Relaxed structures: CaPS3

One point defect at a time was put into a sheet of CaPS3: P vacancy; S-on-P antisite; Ca vacancy. The perfect cell has 40 atoms. Its lattice was held, and the atoms relaxed.

A sheet of CaPS3, relaxed in r2SCAN:
40
Lattice="13.0577 0 0 -6.5289 11.3083 0 0 0 16.3848" pbc="T T F"
S 0.791 1.983 6.522
S 7.319 1.983 6.522
S -1.942 3.978 6.522
S 4.586 3.978 6.522
S 1.152 5.347 6.522
S 7.681 5.347 6.522
S -2.474 7.637 6.522
S 4.055 7.637 6.522
S -5.207 9.632 6.522
S 1.322 9.632 6.522
S -2.113 11.001 6.522
S 4.416 11.001 6.522
P 0 3.769 7.085
P 6.529 3.769 7.085
P -3.264 9.424 7.085
P 3.264 9.424 7.085
Ca 3.264 1.885 7.919
Ca 9.793 1.885 7.919
Ca 0 7.539 7.919
Ca 6.529 7.539 7.919
Ca 0 0 8.465
Ca 6.529 0 8.465
Ca -3.264 5.654 8.465
Ca 3.264 5.654 8.465
P 0 3.769 9.299
P 6.529 3.769 9.299
P -3.264 9.424 9.299
P 3.264 9.424 9.299
S -1.152 2.192 9.863
S 5.377 2.192 9.863
S 1.942 3.561 9.863
S 8.471 3.561 9.863
S -0.791 5.556 9.863
S 5.738 5.556 9.863
S -4.416 7.846 9.863
S 2.113 7.846 9.863
S -1.322 9.215 9.863
S 5.207 9.215 9.863
S -4.055 11.21 9.863
S 2.474 11.21 9.863

A sheet of CaPS3, relaxed in PBEsol:
40
Lattice="12.8411 0 0 -6.4205 11.1207 0 0 0 16.3848" pbc="T T F"
S 0.662 1.859 6.541
S 7.082 1.859 6.541
S -1.931 4.058 6.541
S 4.489 4.058 6.541
S 1.27 5.204 6.541
S 7.69 5.204 6.541
S -2.549 7.419 6.541
S 3.872 7.419 6.541
S -5.141 9.618 6.541
S 1.279 9.618 6.541
S -1.941 10.764 6.541
S 4.48 10.764 6.541
P 0 3.707 7.09
P 6.421 3.707 7.09
P -3.21 9.267 7.09
P 3.21 9.267 7.09
Ca 3.21 1.853 7.744
Ca 9.631 1.853 7.744
Ca 0 7.414 7.744
Ca 6.421 7.414 7.744
Ca 0 0 8.641
Ca 6.421 0 8.641
Ca -3.21 5.56 8.641
Ca 3.21 5.56 8.641
P 0 3.707 9.294
P 6.421 3.707 9.294
P -3.21 9.267 9.294
P 3.21 9.267 9.294
S -1.27 2.21 9.844
S 5.151 2.21 9.844
S 1.931 3.356 9.844
S 8.352 3.356 9.844
S -0.662 5.555 9.844
S 5.759 5.555 9.844
S -4.48 7.77 9.844
S 1.941 7.77 9.844
S -1.279 8.916 9.844
S 5.141 8.916 9.844
S -3.872 11.115 9.844
S 2.549 11.115 9.844

A sheet of CaPS3, relaxed in r2SCAN+D3(BJ)-ATM:
40
Lattice="12.9823 0 0 -6.4911 11.243 0 0 0 16.3848" pbc="T T F"
S 0.759 1.949 6.523
S 7.25 1.949 6.523
S -1.937 3.99 6.523
S 4.554 3.99 6.523
S 1.178 5.305 6.523
S 7.669 5.305 6.523
S -2.486 7.57 6.523
S 4.005 7.57 6.523
S -5.183 9.611 6.523
S 1.308 9.611 6.523
S -2.067 10.926 6.523
S 4.424 10.926 6.523
P 0 3.748 7.086
P 6.491 3.748 7.086
P -3.246 9.369 7.086
P 3.246 9.369 7.086
Ca 3.246 1.874 7.876
Ca 9.737 1.874 7.876
Ca 0 7.495 7.876
Ca 6.491 7.495 7.876
Ca 0 0 8.509
Ca 6.491 0 8.509
Ca -3.246 5.621 8.509
Ca 3.246 5.621 8.509
P 0 3.748 9.299
P 6.491 3.748 9.299
P -3.246 9.369 9.299
P 3.246 9.369 9.299
S -1.178 2.191 9.861
S 5.313 2.191 9.861
S 1.937 3.506 9.861
S 8.429 3.506 9.861
S -0.759 5.547 9.861
S 5.732 5.547 9.861
S -4.424 7.812 9.861
S 2.067 7.812 9.861
S -1.308 9.127 9.861
S 5.183 9.127 9.861
S -4.005 11.168 9.861
S 2.486 11.168 9.861

A neutral P vacancy in a sheet of CaPS3, 40-atom cell, spin-polarized, relaxed in r2SCAN:
39
Lattice="13.0577 0 0 -6.5289 11.3083 0 0 0 16.3848" pbc="T T F"
S 5.162 4.144 5.895
S 8.357 5.076 6.103
S -2.308 11.103 6.246
S 7.648 1.776 6.303
Ca 6.307 6.915 6.39
S -5.295 9.447 6.364
P 6.984 3.662 6.605
S -2.466 7.689 6.6
S 1.103 9.466 6.613
S 4.323 10.712 6.704
S 3.634 7.401 6.925
S 0.387 1.776 7
P -3.33 9.487 6.965
P 2.994 9.311 7.305
Ca 3.186 2.295 7.462
S -1.484 4.646 7.906
Ca 10.038 1.862 7.956
Ca -0.065 7.213 8.112
Ca 6.328 0.088 8.248
S 2.179 4.869 8.154
P -0.038 2.804 8.725
Ca 9.28 6.114 8.709
Ca 6.617 10.714 8.674
P 6.786 3.826 8.821
S 6.405 5.85 9.088
P -3.286 9.754 9.198
S 5.316 2.572 9.406
P 2.889 9.515 9.532
S 2.679 0.352 9.557
Ca 3.792 6.44 9.645
S 1.789 3.484 9.673
S 8.555 3.511 9.714
S -1.385 9.347 9.744
S 8.728 0.078 9.835
S -1.383 5.526 9.802
S -4.702 8.511 9.914
S 12 1.622 10.015
S 1.653 8.066 10.241
S 4.767 9.091 10.179

A neutral P vacancy in a sheet of CaPS3, 40-atom cell, spin-polarized, relaxed in PBEsol:
39
Lattice="12.8411 0 0 -6.4205 11.1207 0 0 0 16.3848" pbc="T T F"
S 5.035 4.165 5.969
S 8.253 5.034 6.188
S 7.464 1.721 6.322
S -5.217 9.365 6.34
S -2.186 10.926 6.254
Ca 6.223 6.876 6.531
S -2.438 7.499 6.623
S 1.042 9.367 6.601
P 6.855 3.627 6.654
S 4.31 10.506 6.683
S 3.517 7.206 6.894
S 0.323 1.748 6.986
P -3.258 9.333 6.959
P 2.934 9.137 7.281
Ca 3.134 2.264 7.415
Ca 9.87 1.807 7.879
S -1.422 4.55 7.912
S 2.098 4.799 8.052
Ca -0.023 7.09 8.051
Ca 6.212 0.102 8.325
P -0.079 2.784 8.719
Ca 6.505 10.557 8.672
Ca 9.15 6.005 8.78
P 6.675 3.761 8.865
S 6.328 5.788 9.179
P -3.225 9.599 9.182
S 5.167 2.537 9.438
S 2.658 0.404 9.528
P 2.853 9.329 9.5
S 1.801 3.444 9.626
Ca 3.694 6.242 9.61
S 8.46 3.397 9.726
S 8.625 0.098 9.821
S -1.282 5.434 9.803
S -1.34 9.129 9.751
S -4.687 8.386 9.879
S 11.726 1.597 10.001
S 4.736 8.857 10.112
S 1.597 7.894 10.216

A neutral P vacancy in a sheet of CaPS3, 40-atom cell, spin-polarized, relaxed in r2SCAN+D3(BJ)-ATM:
39
Lattice="12.9823 0 0 -6.4911 11.243 0 0 0 16.3848" pbc="T T F"
S 5.121 4.128 5.908
S 8.318 5.049 6.112
S -2.277 11.048 6.248
S 7.595 1.753 6.312
Ca 6.272 6.892 6.402
S -5.268 9.408 6.36
P 6.943 3.641 6.614
S -2.448 7.637 6.596
S 1.082 9.426 6.614
S 4.31 10.645 6.704
S 3.597 7.343 6.919
S 0.37 1.763 7.006
P -3.305 9.436 6.963
P 2.971 9.253 7.303
Ca 3.17 2.288 7.446
Ca 9.986 1.853 7.94
S -1.474 4.611 7.908
S 2.153 4.848 8.127
Ca -0.045 7.159 8.09
Ca 6.285 0.095 8.274
P -0.046 2.787 8.735
Ca 9.231 6.083 8.714
Ca 6.579 10.65 8.677
P 6.748 3.81 8.828
S 6.374 5.833 9.092
P -3.264 9.7 9.195
S 5.27 2.57 9.415
P 2.873 9.452 9.528
S 2.675 0.364 9.551
Ca 3.762 6.373 9.648
S 1.786 3.477 9.664
S 8.515 3.485 9.717
S -1.371 9.274 9.746
S 8.685 0.082 9.837
S -1.36 5.496 9.801
S -4.689 8.467 9.907
S 11.92 1.607 10.025
S 1.634 8.007 10.238
S 4.749 9.018 10.167

A neutral S-on-P antisite in a sheet of CaPS3, 40-atom cell, spin-polarized, relaxed in r2SCAN:
40
Lattice="13.0577 0 0 -6.5289 11.3083 0 0 0 16.3848" pbc="T T F"
S 7.228 1.962 6.54
S 4.567 4.042 6.544
S 7.688 5.327 6.541
S -2.519 7.588 6.544
S 4.033 7.641 6.541
S -5.193 9.649 6.541
S 1.35 9.722 6.54
S -2.049 10.933 6.54
S 4.482 10.987 6.544
S 0.821 1.82 6.564
S -2.099 4.033 6.564
S 1.277 5.455 6.564
S 0 3.769 6.899
P 6.5 3.776 7.103
P -3.256 9.395 7.103
P 3.285 9.445 7.103
Ca 3.297 1.855 7.83
Ca 9.751 1.872 7.83
Ca 0.01 7.582 7.83
Ca 6.529 7.539 7.895
Ca 9.756 5.644 8.539
Ca 3.274 5.692 8.539
Ca -6.501 11.281 8.539
Ca 6.529 0 8.566
P 0 3.769 9.218
P 6.512 3.766 9.318
P -3.253 9.411 9.318
P 3.27 9.439 9.318
S -1.187 2.236 9.759
S 1.921 3.508 9.759
S -0.735 5.564 9.759
S 5.319 2.217 9.876
S 8.448 3.5 9.87
S 5.775 5.573 9.889
S -4.45 7.869 9.889
S 2.071 7.896 9.87
S -1.315 9.152 9.876
S 5.204 9.175 9.889
S -3.991 11.221 9.87
S 2.525 11.248 9.876

A neutral S-on-P antisite in a sheet of CaPS3, 40-atom cell, spin-polarized, relaxed in PBEsol:
40
Lattice="12.8411 0 0 -6.4205 11.1207 0 0 0 16.3848" pbc="T T F"
S 0.714 1.698 6.599
S 7.018 1.851 6.557
S -2.097 4.093 6.599
S 4.475 4.104 6.566
S 7.691 5.191 6.557
S 1.383 5.33 6.599
S -2.582 7.384 6.566
S 3.86 7.425 6.557
S -5.131 9.626 6.557
S 1.304 9.678 6.557
S -1.902 10.713 6.557
S 4.527 10.754 6.566
S 0 3.707 6.888
P 6.398 3.714 7.107
P -3.205 9.244 7.107
P 3.227 9.284 7.107
Ca 3.245 1.831 7.691
Ca 9.594 1.834 7.691
Ca 6.421 7.414 7.743
Ca 0.002 7.455 7.691
Ca 6.421 0 8.7
Ca 3.221 5.598 8.696
Ca 9.593 5.551 8.696
Ca -6.394 11.092 8.696
P 0 3.707 9.182
P 6.411 3.702 9.312
P -3.201 9.262 9.312
P 3.21 9.278 9.312
S -1.278 2.24 9.732
S 1.909 3.333 9.732
S -0.631 5.547 9.732
S 2.593 0.001 9.853
S 8.996 0.017 9.856
S 5.118 2.222 9.856
S 8.335 3.314 9.853
S 5.787 5.561 9.868
S -4.499 7.791 9.868
S 1.913 7.806 9.853
S -1.273 8.882 9.856
S 5.133 8.889 9.868

A neutral S-on-P antisite in a sheet of CaPS3, 40-atom cell, spin-polarized, relaxed in r2SCAN+D3(BJ)-ATM:
40
Lattice="12.9823 0 0 -6.4911 11.243 0 0 0 16.3848" pbc="T T F"
S 7.168 1.935 6.542
S 4.533 4.044 6.546
S 7.668 5.29 6.543
S -2.524 7.525 6.546
S 3.993 7.579 6.543
S -5.17 9.617 6.543
S 1.337 9.69 6.542
S -2.014 10.862 6.542
S 4.481 10.916 6.546
S 0.802 1.792 6.567
S -2.095 4.031 6.567
S 1.293 5.42 6.567
S 0 3.748 6.897
P 6.462 3.755 7.104
P -3.238 9.34 7.104
P 3.267 9.391 7.104
Ca 3.281 1.845 7.802
Ca 9.693 1.858 7.802
Ca 0.008 7.541 7.802
Ca 6.491 7.495 7.869
Ca 6.491 0 8.594
Ca 9.7 5.61 8.568
Ca 3.254 5.659 8.568
Ca -6.463 11.216 8.568
P 0 3.748 9.211
P 6.475 3.744 9.317
P -3.235 9.357 9.317
P 3.251 9.385 9.317
S -1.203 2.23 9.754
S 1.916 3.464 9.754
S -0.713 5.549 9.754
S 5.265 2.21 9.875
S 8.406 3.455 9.869
S 5.759 5.558 9.888
S -4.447 7.829 9.888
S 2.035 7.857 9.869
S -1.301 9.076 9.875
S 5.18 9.098 9.888
S -3.95 11.174 9.869
S 2.527 11.2 9.875

A neutral Ca vacancy in a sheet of CaPS3, 40-atom cell, spin-polarized, relaxed in r2SCAN:
39
Lattice="13.0577 0 0 -6.5289 11.3083 0 0 0 16.3848" pbc="T T F"
S 0.556 2.053 6.372
S 4.764 4.146 6.372
S -2.056 10.764 6.372
S 7.342 2.018 6.519
S 1.11 5.35 6.519
S 4.017 7.613 6.547
S -5.188 9.595 6.519
S 1.32 9.677 6.547
S 4.457 10.981 6.547
S -2.045 4.043 6.554
S 7.789 5.403 6.554
S -2.479 7.516 6.554
P -0.089 3.82 7.094
P 6.617 3.821 7.094
P -3.264 9.321 7.094
P 3.264 9.424 7.095
Ca 9.771 1.815 7.951
Ca 0.071 7.554 7.951
Ca 6.48 7.593 7.951
Ca 0.201 0.126 8.481
Ca 6.32 0.111 8.481
Ca 3.273 5.418 8.481
Ca -3.264 5.654 8.686
P -0.023 3.737 9.315
P 6.512 3.805 9.315
P -3.225 9.42 9.315
P 3.264 9.424 9.309
S -1.229 2.186 9.848
S 5.259 2.339 9.819
S 1.873 3.385 9.819
S 5.772 5.626 9.848
S -1.278 9.151 9.848
S -3.868 11.238 9.819
S 8.447 3.518 9.896
S -0.742 5.556 9.896
S 2.219 7.765 9.859
S -4.441 7.888 9.896
S 5.224 9.347 9.859
S 2.351 11.158 9.859

A neutral Ca vacancy in a sheet of CaPS3, 40-atom cell, spin-polarized, relaxed in PBEsol:
39
Lattice="12.8411 0 0 -6.4205 11.1207 0 0 0 16.3848" pbc="T T F"
S 0.336 1.912 6.36
S 4.699 4.314 6.36
S -1.824 10.455 6.36
S 7.104 1.956 6.534
S 1.175 5.174 6.534
S -5.069 9.551 6.534
S -2.094 4.077 6.574
S 7.788 5.336 6.574
S -2.483 7.269 6.574
S 3.827 7.396 6.579
S 1.281 9.669 6.579
S 4.523 10.737 6.579
P -0.138 3.728 7.093
P 6.508 3.816 7.093
P -3.159 9.137 7.093
P 3.21 9.267 7.107
Ca 9.587 1.748 7.809
Ca 0.113 7.429 7.809
Ca 6.351 7.504 7.809
Ca 6.129 0.143 8.615
Ca 0.269 0.181 8.615
Ca 3.232 5.237 8.615
Ca -3.21 5.56 8.825
P -0.076 3.636 9.304
P 6.397 3.808 9.304
P -3.111 9.237 9.304
P 3.21 9.267 9.322
S 2.816 0.001 9.766
S 11.466 2.158 9.839
S 5.012 2.438 9.766
S 1.803 3.122 9.766
S 5.767 5.672 9.839
S -1.182 8.851 9.839
S 8.303 3.353 9.872
S -0.635 5.514 9.872
S 2.116 7.628 9.854
S -4.458 7.814 9.872
S 5.177 9.139 9.854
S 2.338 11.035 9.854

A neutral Ca vacancy in a sheet of CaPS3, 40-atom cell, spin-polarized, relaxed in r2SCAN+D3(BJ)-ATM:
39
Lattice="12.9823 0 0 -6.4911 11.243 0 0 0 16.3848" pbc="T T F"
S 0.814 2.039 6.459
S 7.316 1.984 6.522
S -1.965 3.912 6.506
S 4.605 3.897 6.459
S 1.115 5.343 6.522
S 7.616 5.367 6.506
S -2.405 7.586 6.506
S 3.994 7.561 6.544
S -5.185 9.537 6.522
S 1.305 9.625 6.544
S -2.173 10.928 6.459
S 4.437 10.922 6.544
P -0.021 3.764 7.09
P 6.515 3.758 7.09
P -3.249 9.343 7.09
P 3.246 9.369 7.101
Ca 9.719 1.798 7.962
Ca 0.075 7.518 7.962
Ca 6.434 7.548 7.962
Ca 0.188 0.106 8.457
Ca 6.305 0.11 8.457
Ca 3.243 5.405 8.457
Ca -3.246 5.621 8.465
P -0.031 3.722 9.311
P 6.484 3.788 9.311
P -3.208 9.355 9.311
P 3.246 9.369 9.314
S -1.202 2.151 9.848
S 5.709 5.587 9.848
S -1.261 9.126 9.848
S 5.285 2.292 9.892
S 1.863 3.431 9.892
S 8.428 3.552 9.864
S -0.799 5.523 9.864
S 2.203 7.714 9.871
S -4.384 7.789 9.864
S 5.2 9.293 9.871
S -3.903 11.141 9.892
S 2.334 11.1 9.871
